Orthorhombic TiVTaC3 from first principles

This crystal was built from TiWTaC3 (Imm2; itself made from TaC by substitution) by replacing W by V.

We optimised the atoms and lattice with plane-wave PBEsol in our DFT code, keeping the symmetry. For comparison we relaxed it with the machine-learned potential SevenNet-l3i5.

Computing times, on virtual CPUs of a shared AMD EPYC server
Method | k-points | One run
PBEsol (our DFT code) | 13×13×13 | 88 s on 1 CPU
r2SCAN (our DFT code) | 13×13×13 | 2.2 min on 1 CPU
mBEEF (VASP) | 13×13×13 | not given
HSE06 (our DFT code) | 11×11×11 | 54 s on 8 CPUs
HSEsol (our DFT code) | 11×11×11 | 54 s on 8 CPUs
SevenNet-l3i5 | n/a | under 1 s on 1 CPU
PBEsol+DMFT (w2dynamics) | 12×12×12 | not given
One run is the wall time to compute the 6-atom cell from scratch, at fixed geometry with those k-points, plus any analysis of its bands, orbitals and charges, which differs between methods. DMFT's k-points and times are for primitive cells, which can have fewer atoms, and one run covers its bands and all the iterations of its loop.

The formation energy's elemental references include diamond-cubic C. The plasma energy is the unscreened one, from the bands' slopes on the Fermi surface, which was sampled on a fine grid of its own, and not on the k-mesh. It is not the plasmon's energy, which is shifted by transitions between bands. Among metals that have been measured, Drude fits to optical data mostly come within 10% of such values for simple and noble metals. They are up to about 40% lower for transition metals and their compounds, and lower still for strongly correlated ones. The mean over directions is a root mean square. Spin-orbit coupling can matter with Ta: in tests on metals with 5d elements, it lowered the plasma energy by 5% typically and 17% at most. The product ρλ of resistivity and mean free path follows from the Fermi surface alone, which was sampled on a fine grid of its own, and not on the k-mesh. It assumes one mean free path λ for all electrons, and gives neither ρ nor λ by itself. The smaller it is, the less resistivity a thin film's or wire's surfaces add. As a guide to real films it is rough: among metals that have been measured, fits to resistivity against thickness match it for some, and are larger for most, at times tenfold. The mean over directions is a harmonic one. Spin-orbit coupling can matter with Ta: in tests on W and Pt, it raised ρλ by 10 to 25%.

Method | Formation energy (eV/atom) | Volume per atom (Å³) | Drude plasma energy (mean over directions), in eV | Resistivity times mean free path, ρλ (mean over directions), in 10⁻¹⁶ Ω m²
PBEsol | −0.721 | 9.91 | 5.35 | 9.60
SevenNet-l3i5 | −0.670 | 10.22 | n/a | n/a

It has no band gap in PBEsol. It has none in HSE06 or HSEsol either. Dynamical mean-field theory (PBEsol+DMFT in w2dynamics; U = 3.7 eV and J = 0.57 eV on Ti d; U = 4.9 eV and J = 0.64 eV on V d) describes the paramagnet at 600 K. Such results depend on U and J. The paramagnet is a Fermi liquid. It has a mass enhancement of 1.1 and no large unscreened d moment.

At 0 K, PBEsol finds an imaginary vibration in a supercell of 384 atoms, which may only come from too few k-points.

The crystal is orthorhombic (Imm2). Its primitive cell in POSCAR format:
TiVTaC3
1.0
-3.0393 0 0
0 4.3039 0
1.5196 -2.1519 -4.5434
C Ti Ta V
3 1 1 1
Direct
0.6604 0.1604 0.3209
0.0031 0.5031 0.0063
0.3357 0.8357 0.6714
0.6665 0.6665 0.3329
0.3321 0.3321 0.6643
0.0021 0.0021 0.0043